Relaxed structures: IrB

In IrB, every Ir atom was replaced by Co, Ni or Ru. Each began in the structure of IrB, and the atoms and the lattice relaxed within its symmetry.

IrB (P63/mmc), relaxed in r2SCAN (our DFT code):
{"group": "P6_3/mmc", "cell": {"a": 3.473, "c": 3.992}, "sites": [["B", "2a", 0, 0, 0], ["Ir", "2c", "1/3", "2/3", 0.25]]}

IrB (P63/mmc), relaxed in mBEEF (VASP):
{"group": "P6_3/mmc", "cell": {"a": 3.458, "c": 3.917}, "sites": [["B", "2a", 0, 0, 0], ["Ir", "2c", "1/3", "2/3", 0.25]]}

IrB (P63/mmc), relaxed in r2SCAN+rVV10 (our DFT code):
{"group": "P6_3/mmc", "cell": {"a": 3.471, "c": 3.97}, "sites": [["B", "2a", 0, 0, 0], ["Ir", "2c", "1/3", "2/3", 0.25]]}

CoB (P63/mmc), relaxed in mBEEF (VASP):
{"group": "P6_3/mmc", "cell": {"a": 3.109, "c": 3.759}, "sites": [["B", "2a", 0, 0, 0], ["Co", "2c", "1/3", "2/3", 0.25]]}

CoB (P63/mmc), relaxed in r2SCAN+rVV10 (our DFT code):
{"group": "P6_3/mmc", "cell": {"a": 3.127, "c": 3.761}, "sites": [["B", "2a", 0, 0, 0], ["Co", "2c", "1/3", "2/3", 0.25]]}

NiB (P63/mmc), relaxed in r2SCAN (our DFT code):
{"group": "P6_3/mmc", "cell": {"a": 3.345, "c": 3.466}, "sites": [["B", "2a", 0, 0, 0], ["Ni", "2c", "1/3", "2/3", 0.25]]}

NiB (P63/mmc), relaxed in mBEEF (VASP):
{"group": "P6_3/mmc", "cell": {"a": 3.396, "c": 3.342}, "sites": [["B", "2a", 0, 0, 0], ["Ni", "2c", "1/3", "2/3", 0.25]]}

NiB (P63/mmc), relaxed in r2SCAN+rVV10 (our DFT code):
{"group": "P6_3/mmc", "cell": {"a": 3.335, "c": 3.466}, "sites": [["B", "2a", 0, 0, 0], ["Ni", "2c", "1/3", "2/3", 0.25]]}

RuB (P63/mmc), unstable to distortion according to a learned potential, relaxed in r2SCAN (our DFT code):
{"group": "P6_3/mmc", "cell": {"a": 3.384, "c": 4.067}, "sites": [["B", "2a", 0, 0, 0], ["Ru", "2c", "1/3", "2/3", 0.25]]}

RuB (P63/mmc), unstable to distortion according to a learned potential, relaxed in PBEsol (our DFT code):
{"group": "P6_3/mmc", "cell": {"a": 3.38, "c": 4.023}, "sites": [["B", "2a", 0, 0, 0], ["Ru", "2c", "1/3", "2/3", 0.25]]}

RuB (P63/mmc), unstable to distortion according to a learned potential, relaxed in mBEEF (VASP):
{"group": "P6_3/mmc", "cell": {"a": 3.364, "c": 4.055}, "sites": [["B", "2a", 0, 0, 0], ["Ru", "2c", "1/3", "2/3", 0.25]]}

RuB (P63/mmc), unstable to distortion according to a learned potential, relaxed in r2SCAN+rVV10 (our DFT code):
{"group": "P6_3/mmc", "cell": {"a": 3.381, "c": 4.052}, "sites": [["B", "2a", 0, 0, 0], ["Ru", "2c", "1/3", "2/3", 0.25]]}

CoB (P63/mmc), held on the lattice of IrB, spin-polarized, relaxed in r2SCAN (our DFT code):
{"group": "P6_3/mmc", "cell": {"a": 3.473, "c": 3.992}, "sites": [["B", "2a", 0, 0, 0], ["Co", "2c", "1/3", "2/3", 0.25]]}

CoB (P63/mmc), held on the lattice of IrB, spin-polarized, relaxed in mBEEF (VASP) (doubtful):
{"group": "P6_3/mmc", "cell": {"a": 3.458, "c": 3.917}, "sites": [["B", "2a", 0, 0, 0], ["Co", "2c", "1/3", "2/3", 0.25]]}

CoB (P63/mmc), held on the lattice of IrB, spin-polarized, relaxed in r2SCAN+rVV10 (our DFT code):
{"group": "P6_3/mmc", "cell": {"a": 3.471, "c": 3.97}, "sites": [["B", "2a", 0, 0, 0], ["Co", "2c", "1/3", "2/3", 0.25]]}
